Relaxed structures: Ti4N5

Shear strain was applied to Ti4N5 between [110] and [001]. The strain is the decrease of the right angle between them, in hundredths of a radian. Only the atoms relaxed in the strained cells.

Ti4N5 (I4/m), relaxed in r2SCAN (VASP):
{"group": "I4/m", "cell": {"a": 6.67, "c": 4.134}, "sites": [["N", "2a", 0, 0, 0], ["N", "8h", 0.1088, 0.3144, 0.5], ["Ti", "8h", 0.103, 0.289, 0]]}

Ti4N5 (I4/m), relaxed in PBEsol (VASP):
{"group": "I4/m", "cell": {"a": 6.606, "c": 4.115}, "sites": [["N", "2a", 0, 0, 0], ["N", "8h", 0.1071, 0.3121, 0.5], ["Ti", "8h", 0.1037, 0.2902, 0]]}

Ti4N5 (I4/m), +1.8% shear strain between [110] and [001], relaxed in r2SCAN (VASP):
{"group": "P-1", "cell": {"a": 4.134, "b": 5.116, "c": 5.15, "alpha": 81.05, "beta": 66.34, "gamma": 67.2}, "sites": [["N", "1a", 0, 0, 0], ["N", "2i", 0.1852, 0.4233, 0.2055], ["N", "2i", 0.3918, 0.7944, 0.4232], ["Ti", "2i", 0.1034, 0.1859, 0.6081], ["Ti", "2i", 0.2909, 0.6079, 0.814]]}

Ti4N5 (I4/m), +1.8% shear strain between [110] and [001], relaxed in PBEsol (VASP):
{"group": "P-1", "cell": {"a": 4.115, "b": 5.071, "c": 5.105, "alpha": 80.97, "beta": 66.23, "gamma": 67.1}, "sites": [["N", "1a", 0, 0, 0], ["N", "2i", 0.1873, 0.205, 0.4192], ["N", "2i", 0.3924, 0.4193, 0.795], ["Ti", "2i", 0.1055, 0.6061, 0.1865], ["Ti", "2i", 0.2898, 0.8136, 0.6062]]}

Ti4N5 (I4/m), +3.6% shear strain between [110] and [001], relaxed in r2SCAN (VASP):
{"group": "P-1", "cell": {"a": 4.134, "b": 5.082, "c": 5.15, "alpha": 81.38, "beta": 66.33, "gamma": 68.08}, "sites": [["N", "1a", 0, 0, 0], ["N", "2i", 0.1847, 0.4234, 0.2054], ["N", "2i", 0.3925, 0.7942, 0.4232], ["Ti", "2i", 0.1036, 0.1856, 0.6086], ["Ti", "2i", 0.293, 0.6076, 0.8139]]}

Ti4N5 (I4/m), +3.6% shear strain between [110] and [001], relaxed in PBEsol (VASP):
{"group": "P-1", "cell": {"a": 4.116, "b": 5.037, "c": 5.105, "alpha": 81.3, "beta": 66.23, "gamma": 67.97}, "sites": [["N", "1a", 0, 0, 0], ["N", "2i", 0.1867, 0.2051, 0.4192], ["N", "2i", 0.3919, 0.4193, 0.7951], ["Ti", "2i", 0.1074, 0.606, 0.1864], ["Ti", "2i", 0.2893, 0.8137, 0.6065]]}

Ti4N5 (I4/m), +5.4% shear strain between [110] and [001], relaxed in r2SCAN (VASP):
{"group": "P-1", "cell": {"a": 4.135, "b": 5.048, "c": 5.15, "alpha": 81.71, "beta": 66.33, "gamma": 68.95}, "sites": [["N", "1a", 0, 0, 0], ["N", "2i", 0.1843, 0.4236, 0.2052], ["N", "2i", 0.3933, 0.794, 0.4231], ["Ti", "2i", 0.1037, 0.1853, 0.6095], ["Ti", "2i", 0.2953, 0.6071, 0.8138]]}

Ti4N5 (I4/m), +5.4% shear strain between [110] and [001], relaxed in PBEsol (VASP):
{"group": "P-1", "cell": {"a": 4.117, "b": 5.004, "c": 5.105, "alpha": 81.63, "beta": 66.22, "gamma": 68.84}, "sites": [["N", "1a", 0, 0, 0], ["N", "2i", 0.1865, 0.4195, 0.2048], ["N", "2i", 0.3947, 0.7947, 0.4192], ["Ti", "2i", 0.1044, 0.1861, 0.607], ["Ti", "2i", 0.2958, 0.6058, 0.8136]]}
